Orthorhombic Ti2Zn3Rh3 from first principles

This crystal was derived from TiRh3 (Pm-3m) by replacing 50% of the Rh by Zn in an ordered pattern.

Structure relaxed by PBEsol in the program VASP. Also run on that structure: LAK (VASP). Relaxed separately: the machine-learned potential PET-OMAD-S.

Computing times, on virtual CPUs of a shared server
Method | k-points | One run
PBEsol (VASP) | 9×9×9 | 3.5 min on 2 CPUs
LAK (VASP) | 9×9×9 | 9.8 min on 8 CPUs
PET-OMAD-S | n/a | under 1 s on 1 CPU
One run is the wall time to compute the 8-atom cell from scratch, at fixed geometry with those k-points, plus any analysis of its bands, orbitals and charges, which differs between methods.

The cell's proportions changed by 30% as it relaxed. The density of states is a broadened average over interpolated bands, and can be 20% or more from the value at the Fermi level itself.

The crystal is orthorhombic (Fmmm). Its primitive cell in POSCAR format:
Ti2Zn3Rh3
1.0
3.2306 0 4.208
0 4.0679 4.208
0 -4.0679 4.208
Ti Rh Zn
2 3 3
Direct
0 0 0
0 0.5 0.5
0.5 0 0.5
0.5 0.5 0
0.5 0.5 0.5
0.5 0 0
0 0.5 0
0 0 0.5

At 0 K, PET-OMAD-S finds no imaginary vibration in a supercell of 64 atoms.

Method | Formation energy (eV/atom) | Volume per atom (Å³) | Bulk modulus (GPa) | Density of states within 0.4 eV of E_F (states/eV per atom)
PBEsol | −0.517 | 13.82 | n/a | 0.56
PET-OMAD-S | −0.543 | 13.81 | 174 | n/a
LAK | n/a | n/a | n/a | 0.48

It has no band gap in PBEsol, and the states at the Fermi level are mainly Ti d and Rh d.